Hexagonal Zr3PdAu2Zn3 from first principles

The starting structure is a calculated one from the Open Quantum Materials Database.

The geometry is from PBEsol (our DFT code, 420 eV cutoff) under symmetry constraints. Single-point runs followed with the hybrid HSE06 (our DFT code) and r2SCAN (VASP). Values from the machine-learned potential MACE-MPA-0 follow a separate relaxation.

Computing times, on virtual CPUs of a shared AMD EPYC server
Method | k-points | One run
PBEsol (our DFT code) | 5×5×9 | 40 s on 1 CPU
r2SCAN (VASP) | 5×5×9 | not given
HSE06 (our DFT code) | 5×5×9 | 82 s on 6 CPUs
HISS (our DFT code) | 5×5×9 | 72 s on 6 CPUs
MACE-MPA-0 | n/a | under 1 s on 1 CPU
One run is the wall time to compute the 9-atom cell from scratch, at fixed geometry with those k-points, plus any analysis of its bands, orbitals and charges, which differs between methods.

HSE06 tends to make a metal's bands too wide and its moments too large, so a GGA is often nearer to measurement. The density of states is a broadened average over interpolated bands, and can be 20% or more from the value at the Fermi level itself.

The crystal is hexagonal (P-62m). Its primitive cell in POSCAR format:
Zr3PdAu2Zn3
1.0
7.434 0 0
-3.717 6.438 0
0 0 3.2492
Zn Zr Pd Au
3 3 1 2
Direct
0 0.2798 0.5
0.2798 0 0.5
0.7202 0.7202 0.5
0 0.6236 0
0.6236 0 0
0.3764 0.3764 0
0 0 0
0.6667 0.3333 0.5
0.3333 0.6667 0.5

Formation energy (eV/atom): PBEsol gives −0.530, MACE-MPA-0 gives −0.496
Volume per atom (Å³): PBEsol gives 17.28, MACE-MPA-0 gives 18.15
Bulk modulus (GPa): PBEsol gives 134, MACE-MPA-0 gives 117
Density of states at E_F (states/eV per atom): PBEsol gives 0.62, HSE06 gives 0.42, r2SCAN gives 0.55
Shear modulus (GPa): PBEsol gives 44, MACE-MPA-0 gives 35
Debye temperature from elasticity (K): PBEsol gives 266, MACE-MPA-0 gives 240
Highest phonon at Γ (cm⁻¹): PBEsol gives 215, MACE-MPA-0 gives 183

It has no band gap in PBEsol. It has none in HSE06 or HISS either. r2SCAN in our DFT code has no result, as it relaxes the parent to another structure.

At 0 K, PBEsol finds no imaginary vibration at the zone centre.